Relaxed structures: NbS3

In NbS3, one Nb atom in 8 (site 1 of 2) was replaced by Zr, Mo or Ta. All runs used one cell of 32 atoms, in which the atoms and the lattice relaxed.

Zr substituting for Nb (site 1 of 2) in NbS3 (P-1), 1 in 8, relaxed in r2SCAN+D3(BJ):
32
Lattice="4.9777 6.7825 0.0401 4.9775 -6.7825 0.0147 -3.8929 0.0169 -9.0343" pbc="T T T"
S 0.735 -4.079 -7.458
S 2.845 -4.082 -7.473
S -2.134 -0.977 -7.496
S 0.75 -0.828 -7.469
S 2.83 -0.826 -7.483
S 2.832 2.55 -7.475
S 0.749 2.552 -7.463
S 5.713 -0.98 -7.425
Zr 1.792 -5.923 -6.005
Nb 1.791 0.859 -5.916
Nb 1.793 -2.411 -5.838
Nb 1.793 4.128 -5.825
S -0.666 0.857 -5.073
S 4.239 0.857 -5.05
S 4.277 -2.536 -4.877
S 4.277 4.251 -4.865
S 1.784 -4.258 -4.036
S 1.782 -0.773 -3.978
S 6.761 -0.814 -4.003
S 1.782 2.483 -3.972
Nb 4.252 -4.408 -3.112
Nb -0.725 -0.667 -3.133
Nb 4.283 -0.668 -3.111
Nb 4.283 2.376 -3.106
S 3.257 -2.529 -1.634
S 5.268 -2.55 -1.632
S 3.257 4.231 -1.622
S 5.268 4.252 -1.62
S 0.299 0.851 -1.427
S 3.299 0.851 -1.362
S 5.319 0.851 -1.429
S 8.233 0.851 -1.343

Zr substituting for Nb (site 1 of 2) in NbS3 (P-1), 1 in 8, relaxed in rVV10:
32
Lattice="5.0359 6.8767 0.068 5.0359 -6.877 0.042 -3.9881 0.017 -9.14" pbc="T T T"
S -2.149 -0.984 -7.582
S 0.735 -0.84 -7.551
S 2.873 -0.838 -7.55
S 0.718 -4.144 -7.531
S 2.889 -4.145 -7.532
S 5.755 -0.986 -7.47
S 0.734 2.588 -7.545
S 2.875 2.585 -7.543
Zr 1.796 -6.006 -6.064
Nb 1.794 0.871 -5.976
Nb 1.796 -2.442 -5.901
Nb 1.796 4.183 -5.888
S -0.696 0.869 -5.119
S 4.267 0.869 -5.068
S 4.303 -2.572 -4.899
S 4.303 4.309 -4.886
S 1.777 -4.317 -4.07
S 1.775 -0.788 -4.012
S 6.813 -0.826 -4.008
S 1.775 2.522 -4.005
Nb -0.769 -0.681 -3.159
Nb 4.267 -4.465 -3.111
Nb 4.302 -0.683 -3.109
Nb 4.302 2.413 -3.103
S 3.252 -2.564 -1.609
S 5.292 -2.588 -1.599
S 3.252 4.289 -1.597
S 5.292 4.313 -1.586
S 0.267 0.862 -1.433
S 5.347 0.862 -1.404
S 3.291 0.862 -1.344
S 8.281 0.862 -1.297

Zr substituting for Nb (site 1 of 2) in NbS3 (P-1), 1 in 8, relaxed in HSE06+D3(BJ):
32
Lattice="4.873 6.6802 0.042 4.8729 -6.6802 0.0167 -3.8159 0.0164 -8.8109" pbc="T T T"
S 0.684 -4.005 -7.303
S 2.808 -4.008 -7.323
S -2.061 -0.974 -7.344
S 5.555 -0.977 -7.267
S 0.699 -0.822 -7.332
S 2.796 -0.819 -7.347
S 0.701 2.519 -7.326
S 2.792 2.516 -7.343
Zr 1.749 -5.835 -5.896
Nb 1.748 0.845 -5.805
Nb 1.751 -2.354 -5.717
Nb 1.752 4.048 -5.705
S -0.659 0.844 -4.961
S 4.146 0.844 -4.938
S 4.183 -2.499 -4.756
S 4.183 4.187 -4.743
S 1.741 -4.196 -3.932
S 1.74 -0.756 -3.865
S 6.614 -0.799 -3.895
S 1.74 2.441 -3.86
Nb 4.157 -4.347 -3.007
Nb -0.716 -0.652 -3.029
Nb 4.189 -0.654 -3.007
Nb 4.189 2.335 -3.002
S 3.167 -2.492 -1.555
S 5.166 -2.512 -1.553
S 3.167 4.167 -1.543
S 5.166 4.188 -1.54
S 0.321 0.837 -1.352
S 5.237 0.837 -1.357
S 3.236 0.837 -1.25
S 8.064 0.837 -1.225

Mo substituting for Nb (site 1 of 2) in NbS3 (P-1), 1 in 8, relaxed in r2SCAN+D3(BJ):
32
Lattice="4.9525 6.7256 0.0283 4.9549 -6.7274 0.0133 -3.8624 0.0244 -9.0495" pbc="T T T"
S 0.75 -0.897 -7.606
S 2.815 -0.89 -7.624
S -2.139 -0.83 -7.58
S 5.706 -0.839 -7.525
S 0.768 2.574 -7.354
S 2.799 2.569 -7.369
S 0.777 -4.214 -7.317
S 2.792 -4.22 -7.333
Nb 1.784 0.66 -5.957
Nb 1.789 -2.345 -5.853
Mo 6.736 0.666 -5.893
Nb 1.787 4.395 -5.843
S -0.723 0.784 -5.096
S 4.286 0.784 -5.074
S 4.263 -2.449 -4.9
S 4.259 4.277 -4.892
S 1.781 -4.285 -4.143
S 1.78 2.472 -4.131
S 1.782 -0.749 -3.957
S 6.735 -0.753 -3.941
Nb 4.255 -4.36 -3.172
Nb 4.252 2.367 -3.162
Nb -0.692 -0.642 -3.104
Nb 4.251 -0.643 -3.082
S 3.241 -2.531 -1.657
S 5.263 -2.529 -1.662
S 5.264 4.193 -1.651
S 3.241 4.206 -1.647
S 0.339 0.903 -1.452
S 3.268 0.897 -1.372
S 5.284 0.899 -1.426
S 8.23 0.894 -1.35

Mo substituting for Nb (site 1 of 2) in NbS3 (P-1), 1 in 8, relaxed in rVV10:
32
Lattice="5.0157 6.8258 0.0561 5.0177 -6.8274 0.0404 -3.9612 0.0243 -9.1611" pbc="T T T"
S 0.74 -0.907 -7.681
S 2.848 -0.901 -7.696
S -2.169 -0.844 -7.685
S 5.759 -0.852 -7.58
S 0.776 -4.277 -7.408
S 2.823 -4.284 -7.412
S 0.767 2.611 -7.442
S 2.83 2.606 -7.446
Nb 1.791 0.674 -6.013
Nb 1.795 -2.384 -5.911
Mo 6.806 0.676 -5.926
Nb 1.794 4.458 -5.902
S -0.751 0.798 -5.144
S 4.317 0.798 -5.094
S 4.294 -2.487 -4.924
S 4.292 4.339 -4.915
S 1.777 -4.347 -4.177
S 1.777 2.512 -4.164
S 1.777 -0.765 -3.991
S 6.793 -0.768 -3.946
Nb 4.277 -4.42 -3.17
Nb 4.273 2.407 -3.16
Nb -0.733 -0.656 -3.129
Nb 4.272 -0.657 -3.08
S 3.236 -2.569 -1.636
S 5.292 -2.566 -1.629
S 3.236 4.268 -1.626
S 5.294 4.254 -1.619
S 0.311 0.917 -1.456
S 3.259 0.91 -1.358
S 5.318 0.913 -1.404
S 8.285 0.907 -1.308

Ta substituting for Nb (site 1 of 2) in NbS3 (P-1), 1 in 8, relaxed in r2SCAN+D3(BJ):
32
Lattice="4.9778 6.7423 0.0107 4.9811 -6.7447 -0.0035 -3.8516 0.0253 -9.0793" pbc="T T T"
S -2.193 -0.855 -7.664
S 2.784 -0.875 -7.669
S 0.775 -0.881 -7.608
S 5.752 -0.864 -7.597
S 0.797 -4.191 -7.374
S 2.812 -4.196 -7.393
S 0.799 2.563 -7.383
S 2.807 2.558 -7.402
Nb 1.807 0.671 -5.956
Nb 1.812 -2.351 -5.873
Ta 6.786 0.67 -5.939
Nb 1.811 4.394 -5.866
S -0.692 0.782 -5.116
S 4.304 0.782 -5.111
S 4.3 -2.457 -4.938
S 4.298 4.286 -4.93
S 1.809 -4.267 -4.148
S 1.807 2.477 -4.137
S 1.811 -0.76 -3.966
S 6.79 -0.754 -3.959
Nb 4.299 -4.371 -3.209
Nb 4.293 2.373 -3.201
Nb -0.678 -0.648 -3.124
Nb 4.299 -0.649 -3.12
S 3.299 -2.538 -1.678
S 5.306 -2.539 -1.692
S 3.297 4.211 -1.67
S 5.305 4.202 -1.685
S 0.356 0.902 -1.471
S 5.333 0.9 -1.469
S 3.324 0.895 -1.403
S 8.305 0.895 -1.402

Ta substituting for Nb (site 1 of 2) in NbS3 (P-1), 1 in 8, relaxed in rVV10:
32
Lattice="5.0376 6.8436 0.0299 5.0408 -6.846 0.0151 -3.9322 0.0253 -9.1847" pbc="T T T"
S -2.225 -0.869 -7.767
S 2.811 -0.888 -7.754
S 0.766 -0.894 -7.685
S 5.803 -0.878 -7.654
S 0.797 -4.253 -7.464
S 2.845 -4.258 -7.473
S 0.8 2.602 -7.472
S 2.84 2.596 -7.483
Nb 1.817 0.684 -6.017
Ta 6.856 0.684 -5.981
Nb 1.822 -2.39 -5.933
Nb 1.821 4.454 -5.926
S -0.715 0.796 -5.165
S 4.34 0.796 -5.141
S 4.337 -2.496 -4.968
S 4.334 4.349 -4.961
S 1.812 -4.329 -4.185
S 1.81 2.515 -4.173
S 1.814 -0.773 -4.004
S 6.853 -0.768 -3.978
Nb 4.329 -4.433 -3.216
Nb 4.321 2.412 -3.208
Nb -0.708 -0.661 -3.15
Nb 4.328 -0.663 -3.127
S 3.306 -2.576 -1.665
S 5.347 -2.577 -1.672
S 3.305 4.275 -1.656
S 5.345 4.265 -1.664
S 0.342 0.916 -1.478
S 5.378 0.913 -1.458
S 3.333 0.908 -1.388
S 8.375 0.907 -1.369

Ta substituting for Nb (site 1 of 2) in NbS3 (P-1), 1 in 8, relaxed in HSE06+D3(BJ):
32
Lattice="4.8831 6.6509 0.0191 4.8887 -6.6551 -0.0009 -3.7895 0.0215 -8.8601" pbc="T T T"
S -2.162 -0.857 -7.555
S 0.724 -0.876 -7.452
S 2.721 -0.868 -7.547
S 5.607 -0.87 -7.442
S 2.77 -4.133 -7.253
S 2.764 2.521 -7.253
S 0.763 -4.126 -7.23
S 0.764 2.528 -7.228
Nb 1.768 0.656 -5.834
Ta 6.653 0.653 -5.818
Nb 1.775 -2.318 -5.747
Nb 1.773 4.333 -5.738
S -0.681 0.765 -5.002
S 4.214 0.764 -4.991
S 4.216 -2.423 -4.816
S 4.213 4.23 -4.806
S 1.769 -4.213 -4.041
S 1.767 2.437 -4.027
S 1.772 -0.748 -3.852
S 6.658 -0.744 -3.839
Nb 4.212 -4.317 -3.106
Nb 4.204 2.336 -3.095
Nb -0.671 -0.638 -3.018
Nb 4.214 -0.641 -3.009
S 3.217 -2.508 -1.595
S 5.217 -2.512 -1.614
S 3.215 4.149 -1.583
S 5.215 4.139 -1.605
S 0.374 0.894 -1.402
S 5.259 0.892 -1.393
S 3.263 0.885 -1.293
S 8.15 0.884 -1.287
